Relaxed structures: ZrTaSi

The crystal structure of ZrTaSi was changed from P4/nmm to Fmmm or I4/mmm. The composition was held, and the atoms and the lattice relaxed within each structure's symmetry.

ZrTaSi (P4/nmm), relaxed in optB86b-vdW (VASP):
{"group": "P4/nmm", "origin": 2, "cell": {"a": 3.823, "c": 7.419}, "sites": [["Si", "2c", 0.25, 0.25, 0.261], ["Ta", "2a", 0.25, 0.75, 0], ["Zr", "2c", 0.25, 0.25, 0.6383]]}

ZrTaSi (P4/nmm), relaxed in TM (VASP):
{"group": "P4/nmm", "origin": 2, "cell": {"a": 3.815, "c": 7.394}, "sites": [["Si", "2c", 0.25, 0.25, 0.2594], ["Ta", "2a", 0.25, 0.75, 0], ["Zr", "2c", 0.25, 0.25, 0.6388]]}

ZrTaSi (Fmmm), relaxed in PBEsol (our DFT code):
{"group": "Fmmm", "cell": {"a": 5.153, "b": 8.738, "c": 9.098}, "sites": [["Si", "8f", 0.25, 0.25, 0.25], ["Ta", "8i", 0, 0, 0.3418], ["Zr", "8h", 0, 0.1595, 0]]}

ZrTaSi (Fmmm), relaxed in optB86b-vdW (VASP):
{"group": "Fmmm", "cell": {"a": 5.182, "b": 8.792, "c": 9.143}, "sites": [["Si", "8f", 0.25, 0.25, 0.25], ["Ta", "8i", 0, 0, 0.3423], ["Zr", "8h", 0, 0.1596, 0]]}

ZrTaSi (I4/mmm), relaxed in optB86b-vdW (VASP):
{"group": "I4/mmm", "cell": {"a": 3.837, "c": 14.701}, "sites": [["Si", "4e", 0, 0, 0.3668], ["Ta", "4c", 0, 0.5, 0], ["Zr", "4e", 0, 0, 0.1775]]}

ZrTaSi (I4/mmm), relaxed in TM (VASP):
{"group": "I4/mmm", "cell": {"a": 3.83, "c": 14.66}, "sites": [["Si", "4e", 0, 0, 0.3678], ["Ta", "4c", 0, 0.5, 0], ["Zr", "4e", 0, 0, 0.1775]]}
